Orthorhombic Hf4Ga3Al from first principles

Hf4Ga3Al was built from Zr4Ga3Al (Pmm2) by replacing Zr by Hf.

Method
The geometry is from r2SCAN (our DFT code, 500 eV cutoff) under symmetry constraints. Values from PBEsol (our DFT code) and the machine-learned potential PET-OMat-S follow a separate relaxation.

Computing times, on virtual CPUs of a shared AMD EPYC server
Method | k-points | One run
r2SCAN (our DFT code) | 9×9×4 | 1.9 min on 1 CPU
PBEsol (our DFT code) | 9×9×4 | 82 s on 1 CPU
MS-B86bl (VASP) | 9×9×4 | not given
r2SCAN+SOC (our DFT code) | 9×9×4 | 2.2 min on 2 CPUs
PET-OMat-S | n/a | under 1 s on 1 CPU
One run is the wall time to compute the 8-atom cell from scratch, at fixed geometry with those k-points, plus any analysis of its bands, orbitals and charges, which differs between methods.

The density of states is a broadened average over interpolated bands, and can be 20% or more from the value at the Fermi level itself.

Properties
Property | r2SCAN | PBEsol | PET-OMat-S
Formation energy (eV/atom) | −0.550 | −0.509 | −0.470
Volume per atom (Å³) | 18.65 | 18.32 | 18.91
Bulk modulus (GPa) | 128 | 128 | 116
Density of states at E_F (states/eV per atom) | 0.50 | 0.55 | n/a
Shear modulus (GPa) | 74 | 68 | 64
Debye temperature from elasticity (K) | 330 | 315 | 309
Highest phonon at Γ (cm⁻¹) | n/a | 375 | 365

It has no band gap in r2SCAN, and the states at the Fermi level are mainly Hf d.

Stability
At 0 K, PBEsol finds no imaginary vibration at the zone centre.

Structure
The crystal is orthorhombic (Pmm2). Its primitive cell in POSCAR format:
Hf4Ga3Al
1.0
3.7965 0 0
0 3.8906 0
0 0 10.1016
Al Ga Hf
1 3 4
Direct
0.5 0.5 0.9333
0 0 0.275
0 0.5 0.7726
0.5 0 0.4366
0 0 0.0002
0 0.5 0.498
0.5 0 0.7103
0.5 0.5 0.2117